Crystal record: W2SiGe (C2/m)

W2SiGe was modelled from Ti2SiGe (Pm; itself made from TiSi by substitution) by replacing Ti by W.

How was it computed?
We optimised the atoms and lattice with plane-wave r2SCAN in VASP, keeping the symmetry. For comparison we relaxed it with PBEsol (GPAW) and LAK (VASP).

Computing times, on virtual CPUs of a shared Intel Xeon server
Method | k-points | One run
r2SCAN (VASP) | 13×13×5 | not given
r2SCAN (GPAW) | 13×13×5 | 2.3 min on 6 CPUs
PBEsol (GPAW) | 13×13×5 | 2.2 min on 2 CPUs
LAK (VASP) | 13×13×5 | not given
One run is the wall time to compute the 4-atom cell from scratch, at fixed geometry with those k-points, plus any analysis of its bands, orbitals and charges, which differs between methods.

The cell's proportions changed by 25% as it relaxed. To within 0.02 Å, the relaxed crystal has the higher symmetry Cmmm. A machine-learned potential finds that this structure, once disturbed, distorts and gains at least 235 meV per atom. In a test of crystals so near a higher symmetry, about one in twenty had stopped over 1 meV per atom short of its minimum. The Fermi velocity is from interpolated bands, which at times puts it 10 to 20% too low. The density of states is a broadened average over interpolated bands, and can be 20% or more from the value at the Fermi level itself.

What does the calculation predict?
Property | r2SCAN | PBEsol | LAK
Formation energy (eV/atom) | 0.413 | 0.265 | 0.498
Volume per atom (Å³) | 14.94 | 14.83 | 15.11
Density of states at E_F (states/eV per atom) | 0.62 | 0.66 | 0.59
Mean Fermi velocity (10⁵ m/s) | 6.9 | 6.6 | 7.0

It has no band gap in r2SCAN, and the states at the Fermi level are mainly W d. The machine-learned potential SevenNet-0 has no result, as it relaxes the parent to another structure.

What is known of its stability?
In r2SCAN it is unstable against its elements.

Where are the atoms?
data_W2SiGe
_symmetry_space_group_name_H-M 'C2/m'
_symmetry_Int_Tables_number 12
_cell_length_a 4.601
_cell_length_b 3.249
_cell_length_c 7.995
_cell_angle_alpha 90
_cell_angle_beta 90.01
_cell_angle_gamma 90
loop_
_atom_site_label
_atom_site_fract_x
_atom_site_fract_y
_atom_site_fract_z
Si1 0 0.5 0.5
W1 0.0001 0 0.7414
Ge1 0 0.5 0